Relaxed structures: In2Ga2P3As

One point defect at a time was put into In2Ga2P3As: Ga vacancy (next to 4 P); Ga vacancy (next to 2 As and 2 P); O interstitial. The perfect cell has 32 atoms. Its lattice was held, and the atoms relaxed.

In2Ga2P3As (Amm2), relaxed in r2SCAN:
{"group": "Amm2", "cell": {"a": 4.046, "b": 8.066, "c": 11.537}, "sites": [["As", "2b", 0.5, 0, 0.6147], ["Ga", "2a", 0, 0, 0.0004], ["Ga", "2a", 0, 0, 0.4958], ["In", "4e", 0.5, 0.2456, 0.2522], ["P", "2b", 0.5, 0, 0.1141], ["P", "4d", 0, 0.2498, 0.8853]]}

A neutral Ga vacancy (next to 4 P) in In2Ga2P3As (Amm2), 32-atom cell, relaxed in r2SCAN:
{"group": "Cmm2", "cell": {"a": 8.091, "b": 16.132, "c": 11.537}, "sites": [["As", "4c", 0.25, 0.25, 0.8861], ["As", "4d", 0.2482, 0, 0.3833], ["Ga", "2a", 0, 0, 0.505], ["Ga", "2b", 0, 0.5, 0.0041], ["Ga", "2b", 0, 0.5, 0.5021], ["Ga", "4e", 0, 0.2503, 0.0077], ["Ga", "4e", 0, 0.2503, 0.4998], ["In", "8f", 0.2412, 0.1281, 0.2433], ["In", "8f", 0.2492, 0.3788, 0.751], ["P", "4c", 0.25, 0.25, 0.3861], ["P", "4d", 0.2406, 0.5, 0.8891], ["P", "4e", 0, 0.123, 0.1053], ["P", "4e", 0, 0.125, 0.6164], ["P", "4e", 0, 0.3751, 0.6142], ["P", "4e", 0, 0.3757, 0.1182]]}

A neutral Ga vacancy (next to 4 P) in In2Ga2P3As (Amm2), 32-atom cell, relaxed in PBEsol:
{"group": "Cmm2", "cell": {"a": 8.067, "b": 16.082, "c": 11.485}, "sites": [["As", "4c", 0.25, 0.25, 0.8848], ["As", "4d", 0.2485, 0, 0.3821], ["Ga", "2a", 0, 0, 0.5047], ["Ga", "2b", 0, 0.5, 0.5022], ["Ga", "2b", 0, 0.5, 0.9951], ["Ga", "4e", 0, 0.2493, 0.0075], ["Ga", "4e", 0, 0.2508, 0.5007], ["In", "8f", 0.2406, 0.1283, 0.2418], ["In", "8f", 0.25, 0.3823, 0.7526], ["P", "4c", 0.25, 0.25, 0.3855], ["P", "4d", 0.2384, 0, 0.8994], ["P", "4e", 0, 0.1189, 0.1014], ["P", "4e", 0, 0.125, 0.6168], ["P", "4e", 0, 0.376, 0.6163], ["P", "4e", 0, 0.3761, 0.116]]}

A neutral Ga vacancy (next to 2 As and 2 P) in In2Ga2P3As (Amm2), 32-atom cell, spin-polarized, relaxed in r2SCAN:
{"group": "Cmm2", "cell": {"a": 8.091, "b": 16.132, "c": 11.537}, "sites": [["As", "4c", 0.25, 0.25, 0.8842], ["As", "4d", 0.2285, 0, 0.4022], ["Ga", "2a", 0, 0, 0.9982], ["Ga", "2b", 0, 0.5, 0.5006], ["Ga", "2b", 0, 0.5, 0.9977], ["Ga", "4e", 0, 0.251, 0.4986], ["Ga", "4e", 0, 0.2516, 0.0058], ["In", "8f", 0.2447, 0.1224, 0.7424], ["In", "8f", 0.2477, 0.1226, 0.2527], ["P", "4c", 0.25, 0.25, 0.3839], ["P", "4d", 0.2492, 0, 0.8831], ["P", "4e", 0, 0.1245, 0.1148], ["P", "4e", 0, 0.1251, 0.6053], ["P", "4e", 0, 0.3756, 0.6143], ["P", "4e", 0, 0.3772, 0.1175]]}

A neutral Ga vacancy (next to 2 As and 2 P) in In2Ga2P3As (Amm2), 32-atom cell, spin-polarized, relaxed in PBEsol (doubtful):
{"group": "Cmm2", "cell": {"a": 8.067, "b": 16.082, "c": 11.485}, "sites": [["As", "4c", 0.25, 0.25, 0.8839], ["As", "4d", 0.2175, 0, 0.409], ["Ga", "2a", 0, 0, 0.998], ["Ga", "2b", 0, 0.5, 0.4981], ["Ga", "2b", 0, 0.5, 0.997], ["Ga", "4e", 0, 0.2494, 0.4997], ["Ga", "4e", 0, 0.2523, 0.007], ["In", "8f", 0.2406, 0.1225, 0.7403], ["In", "8f", 0.2474, 0.121, 0.254], ["P", "4c", 0.25, 0.25, 0.3842], ["P", "4d", 0.249, 0, 0.8822], ["P", "4e", 0, 0.1185, 0.5978], ["P", "4e", 0, 0.1243, 0.1156], ["P", "4e", 0, 0.3752, 0.6143], ["P", "4e", 0, 0.3782, 0.1191]]}

A neutral O interstitial in In2Ga2P3As (Amm2), 32-atom cell, relaxed in r2SCAN:
33
Lattice="-8.0911 0 0 4.0455 -8.066 0 0 0 11.5366" pbc="T T T"
Ga -4.05 -4.038 0.005
Ga 0.006 -3.982 0.118
P -4.051 -6.072 1.25
P -0.001 -6.076 1.277
P -4.042 -2.029 1.257
P 0 -1.967 1.337
In -2.041 -6.069 2.785
In 2.034 -6.07 2.792
In -6.035 -2.106 2.798
In -2.052 -2.094 2.81
P -2.033 -4.099 4.378
P 2.022 -4.099 4.38
As -6.035 -0.066 4.361
As -2.067 -0.052 4.389
Ga 0 -0.442 5.577
Ga -0.008 -4.221 5.683
Ga -4.05 -4.061 5.697
Ga -4.065 -0.09 5.805
O -3.922 -7.304 6.957
P -0.01 -2.285 7.015
P -0.019 -6.153 7.061
P -4.056 -2.08 7.058
P -4.037 -5.762 7.357
In -6.104 -1.955 8.553
In -2.009 -1.963 8.554
In 1.925 -5.96 8.688
In -1.929 -5.941 8.721
P -2.032 -8.042 10.149
P 2.025 -8.043 10.144
As -6.114 -3.931 10.252
As -1.975 -3.916 10.274
Ga -4.048 -0.016 11.457
Ga -0.003 -0.006 11.465

A neutral O interstitial in In2Ga2P3As (Amm2), 32-atom cell, relaxed in PBEsol:
33
Lattice="-8.0669 0 0 4.0334 -8.041 0 0 0 11.4852" pbc="T T T"
Ga -4.037 -4.026 0.005
Ga 0.01 -3.966 0.13
P -4.04 -6.056 1.239
P -0.001 -6.06 1.266
P -4.029 -2.021 1.252
P 0 -1.953 1.338
In -2.034 -6.046 2.763
In 2.027 -6.047 2.771
In -6.015 -2.098 2.786
In -2.047 -2.083 2.8
As -6.017 -0.059 4.338
P -2.027 -4.087 4.353
P 2.016 -4.087 4.357
As -2.068 -0.042 4.37
Ga -0.003 -0.445 5.547
Ga -0.008 -4.219 5.651
Ga -4.037 -4.066 5.667
Ga -4.058 -0.098 5.786
O -3.889 -7.31 6.961
P -0.023 -6.138 7.034
P -0.012 -2.287 6.982
P -4.046 -2.09 7.025
P -4.023 -5.755 7.337
In -6.089 -1.939 8.506
In -2.004 -1.949 8.507
In -1.917 -5.909 8.693
In 1.911 -5.933 8.651
P -2.026 -8.014 10.1
P 2.018 -8.015 10.092
As -6.096 -3.905 10.206
As -1.964 -3.886 10.234
Ga -4.036 -0.019 11.4
Ga -0.004 -0.009 11.408
